Sc3Ru2Rh (P-3m1)

This crystal was built from ScRh (Pm-3m) by replacing 66.7% of the Rh by Ru in an ordered pattern.

The geometry is from PBEsol (VASP, 450 eV cutoff) under symmetry constraints. Single-point runs followed with r2SCAN (VASP). Values from the machine-learned potential PET-OMAD-S and LDA (GPAW) follow a separate relaxation.

Computing times, on virtual CPUs of a shared Intel Xeon server
Method | k-points | One run
PBEsol (VASP) | 10×10×7 | not given
LDA (GPAW) | 10×10×7 | 1.8 min on 4 CPUs
r2SCAN (VASP) | 10×10×7 | not given
PET-OMAD-S | n/a | under 1 s on 1 CPU
One run is the wall time to compute the 6-atom cell from scratch, at fixed geometry with those k-points, plus any analysis of its bands, orbitals and charges, which differs between methods.

The density of states is a broadened average over interpolated bands, and can be 20% or more from the value at the Fermi level itself.

Trigonal, P-3m1 (No. 164), with a = 4.487 Å, c = 5.493 Å
Sc 2d (1/3, 2/3, 0.330), 1a (0, 0, 0)
Ru 2d (2/3, 1/3, 0.168)
Rh 1b (0, 0, 1/2)

Formation energy (eV/atom): PBEsol gives −0.680, PET-OMAD-S gives −0.699, LDA gives −0.723
Volume per atom (Å³): PBEsol gives 15.96, PET-OMAD-S gives 15.91, LDA gives 15.45
Bulk modulus (GPa): PET-OMAD-S gives 140
Density of states within 0.4 eV of E_F (states/eV per atom): PBEsol gives 0.62, r2SCAN gives 0.54, LDA gives 0.59

It has no band gap in PBEsol, and the states at the Fermi level are mainly Ru d and Sc d.

At 0 K, PET-OMAD-S finds no imaginary vibration in a supercell of 48 atoms. Its PBEsol energy of mixing from ScRh and ScRu in the Pm-3m structure is −24 meV/atom.